Tetragonal Mo6CoMn2Ni3 from first principles

Mo6CoMn2Ni3 was modelled from Fe6CoPt2Ni3 (P4mm; itself made from NiFe by substitution) by replacing Pt by Mn, then replacing Fe by Mo.

Method
Structure relaxed by PBEsol in the program VASP. Also run on that structure: MGGAC (VASP). Relaxed separately: the machine-learned potential PET-OMat-S.

Computing times, on virtual CPUs of a shared Intel Xeon server
Method | k-points | One run
PBEsol (VASP) | 13×13×2 | 4.3 min on 16 CPUs
MGGAC (VASP) | 13×13×2 | 20 min on 16 CPUs
PET-OMat-S | n/a | under 1 s on 1 CPU
One run is the wall time to compute the 12-atom cell from scratch, at fixed geometry with those k-points, plus any analysis of its bands, orbitals and charges, which differs between methods.

The formation energy's elemental references include antiferromagnetic fcc Mn. Optical values are for the mean permittivity over polarisations, from direct transitions, broadened by 0.1 eV or more, and lack excitons, local fields and phonons. They have a k-mesh of their own (18×18×4), which can leave them a few per cent off. Free electrons have Gaussian fillings of 0.2 eV here, and an assumed damping of 0.1 eV. In tests on known metals, the reflectance of orange or red light was typically 5 points off, but up to 30 in coloured ones such as copper and gold. In tests on known crystals, the index and extinction at 193 nm were typically 0.1 off, and at times 0.6. MGGAC is a meta-GGA whose exchange comes from a model hole and depends on the kinetic energy density alone. The spins were started parallel, and another order may lie lower.

Structure
The crystal is tetragonal (P4mm). Its primitive cell in extended XYZ format, in Å:
12
Lattice="2.6035 0 0 0 2.6035 0 0 0 22.8822" pbc="T T T"
Mo 0 0 0.123
Mo 0 0 3.771
Mo 0 0 7.53
Mo 0 0 11.309
Mo 0 0 15.257
Mo 0 0 19.217
Co 1.302 1.302 1.948
Ni 1.302 1.302 5.645
Ni 1.302 1.302 9.42
Ni 1.302 1.302 21.114
Mn 1.302 1.302 13.269
Mn 1.302 1.302 17.249

Properties
Property | Method and value
Formation energy (eV/atom) | PBEsol gives 0.068, PET-OMat-S gives 0.061
Spin moment per atom (μB) | PBEsol gives 0.28, MGGAC gives 0.54
Volume per atom (Å³) | PBEsol gives 12.93, PET-OMat-S gives 13.33
Reflectance at 589 nm (%) | PBEsol gives 64.7
Refractive index at 589 nm | PBEsol gives 3.63
Extinction coefficient at 193 nm | PBEsol gives 2.53
Bulk modulus (GPa) | PET-OMat-S gives 207

It has no band gap in PBEsol, and the states at the Fermi level are mainly Mo d and Ni d. In Quantum ESPRESSO, PBEsol converged to another spin state.

Stability
At 0 K, PET-OMat-S finds no imaginary vibration at the zone centre. In PBEsol it is unstable against its elements.